Trigonal Eu2Cd6Al3 from first principles

The starting structure is that of Eu2Au6Al3 (R-3c), with Au replaced by Cd.

VASP relaxed the atoms and the lattice in PBE+U, with PBE PAW potentials (Al, Cd, Eu), a 520 eV cutoff, Gaussian smearing of 0.1 eV, U = 6 eV on Eu f and 4×4×4 k-points along the computed cell's own vectors. The spins are collinear and spin–orbit coupling is left out, so no moment has an orbital part. An atom's moment is the part within a sphere round it, so the atoms' moments needn't add up to the cell's. In a test, a search of spin orders like the one below ended with antiparallel spins for three in four known antiferromagnets, and with parallel ones for seven in eight ferromagnets.

Computing times, on virtual CPUs of a shared server
Method | k-points | Work | Runs | Total CPU time
PBE+U (VASP) | 4×4×4 | 1 cell of 22 atoms, relaxed | 6 | 24 h
A total includes any relaxation, mostly from another method's geometry, and further runs for band edges, spin states, other properties or references, whose cells and meshes can differ.

The PBE+U formation energy is against the pure elements, each relaxed by the same method, and has no fitted corrections. In a test on known compounds, such values lay typically 0.05 eV per atom from measured enthalpies, and over 0.18 in one case of ten. It doesn't show whether the crystal is stable against other compounds.

The crystal is trigonal (R-3c). Its 22-atom cell in extended XYZ format, in Å:
22
Lattice="4.4967 2.5962 7.56 -4.4967 2.5962 7.56 0 -5.1924 7.56" pbc="T T T"
Al -0.787 -1.364 5.67
Al -0.787 1.364 5.67
Al 1.575 0 5.67
Al 0.787 1.364 17.01
Al 0.787 -1.364 17.01
Al -1.575 0 17.01
Cd 2.893 -0.142 10.98
Cd -1.57 -2.435 10.98
Cd -1.323 2.577 10.98
Cd -2.927 0.162 7.2
Cd 1.603 2.454 7.2
Cd 1.323 -2.615 7.2
Cd -2.893 0.142 11.7
Cd 1.57 2.435 11.7
Cd 1.323 -2.577 11.7
Cd 2.927 -0.162 15.48
Cd -1.603 -2.454 15.48
Cd -1.323 2.615 15.48
Eu 0 0 2.185
Eu 0 0 13.525
Eu 0 0 20.495
Eu 0 0 9.155

Spin moments in μB, in the same order of atoms:
PBE+U: 0.00 0.00 0.00 0.00 0.00 0.00 0.00 0.00 0.00 0.00 0.00 0.00 0.00 0.00 0.00 0.00 0.00 0.00 6.76 −6.76 6.76 −6.76

Property | Method and value
Net spin moment of the 22-atom cell | PBE+U gives 0.00 μB
Formation energy | PBE+U gives −0.215 eV/atom
Volume | PBE+U gives 24.07 Å³ per atom

In PBE+U the state given has antiparallel spins that cancel, and no gap or one of under 0.1 eV. Its spins started with sizes of 7 μB on Eu. The crystal was first relaxed from a start with parallel spins, and two other patterns of signs were then tried at that geometry. The lower lay 4 meV per atom of Eu below the first state, so it was relaxed in its turn and is the one given. The first had parallel spins, with a net moment of 28.50 μB for this cell. So small a difference leaves the true order open. The relaxation kept the symmetry of the atoms and their starting spins. Any distortions of under 0.02 Å were then averaged out.